Relaxed structures: ZrRhZnIn

Films of ZrRhZnIn with (110) faces were cut to different thicknesses. Each has the bulk's composition, and bare surfaces. The in-plane lattice was held at the bulk's, and all atoms relaxed.

The (110) surface of ZrRhZnIn (F-43m), 4.6 Å film, relaxed in r2SCAN:
8
Lattice="6.5075 0 0 0 4.6015 0 0 0 15.2851" pbc="T T F"
Zn 1.907 0 5.857
In 0.037 2.301 6.207
Rh 4.61 0 6.469
Zr 3.207 2.301 7.011
Zr 6.461 0 8.274
Rh 1.357 2.301 8.816
In 3.29 0 9.078
Zn 5.161 2.301 9.428

The (110) surface of ZrRhZnIn (F-43m), 4.6 Å film, relaxed in PBEsol:
8
Lattice="6.4652 0 0 0 4.5716 0 0 0 15.2851" pbc="T T F"
Zn 1.908 0 5.914
In 0.006 2.286 6.222
Rh 4.57 0 6.468
Zr 3.214 2.286 7.043
Zr 6.446 0 8.242
Rh 1.337 2.286 8.817
In 3.239 0 9.063
Zn 5.14 2.286 9.371

The (110) surface of ZrRhZnIn (F-43m), 6.9 Å film, relaxed in r2SCAN:
12
Lattice="6.5075 0 0 0 4.6015 0 0 0 17.5701" pbc="T T F"
Zn 1.484 0 6.104
In 6.47 2.301 6.282
Rh 4.987 0 6.743
Zr 3.208 2.301 6.657
Zr 0.077 0 8.785
In 3.206 0 8.785
Rh 1.642 2.301 8.785
Zn 5.076 2.301 8.785
Rh 4.987 0 10.828
Zr 3.208 2.301 10.913
In 6.47 2.301 11.288
Zn 1.484 0 11.466

The (110) surface of ZrRhZnIn (F-43m), 6.9 Å film, relaxed in PBEsol:
12
Lattice="6.4652 0 0 0 4.5716 0 0 0 17.5701" pbc="T T F"
Zn 1.494 0 6.149
In 6.436 2.286 6.304
Rh 4.933 0 6.749
Zr 3.202 2.286 6.678
Zr 0.068 0 8.785
In 3.168 0 8.785
Rh 1.611 2.286 8.785
Zn 5.046 2.286 8.785
Rh 4.933 0 10.821
Zr 3.202 2.286 10.892
In 6.436 2.286 11.266
Zn 1.494 0 11.421

The (110) surface of ZrRhZnIn (F-43m), 9.1 Å film, relaxed in r2SCAN:
16
Lattice="6.5075 0 0 0 4.6015 0 0 0 19.8552" pbc="T T F"
In 6.493 2.301 5.836
Zn 1.316 0 6.484
Zr 3.23 2.301 6.567
Rh 5.06 0 6.846
Zn 5.299 2.301 8.296
Rh 1.492 2.301 8.586
In 3.151 0 8.733
Zr 6.496 0 9.112
Zr 3.242 2.301 10.743
In 6.405 2.301 11.122
Rh 4.746 0 11.269
Zn 2.045 0 11.559
Rh 1.807 2.301 13.009
Zr 6.483 0 13.288
Zn 4.57 2.301 13.371
In 3.239 0 14.019

The (110) surface of ZrRhZnIn (F-43m), 9.1 Å film, relaxed in PBEsol:
16
Lattice="6.4652 0 0 0 4.5716 0 0 0 19.8552" pbc="T T F"
In 6.445 2.286 5.88
Zn 1.322 0 6.524
Zr 3.213 2.286 6.586
Rh 5.019 0 6.86
Zn 5.246 2.286 8.33
Rh 1.481 2.286 8.582
In 3.138 0 8.755
Zr 6.461 0 9.118
Zr 3.228 2.286 10.738
In 6.371 2.286 11.1
Rh 4.714 0 11.273
Zn 2.013 0 11.525
Rh 1.787 2.286 12.996
Zr 6.446 0 13.269
Zn 4.555 2.286 13.331
In 3.213 0 13.975
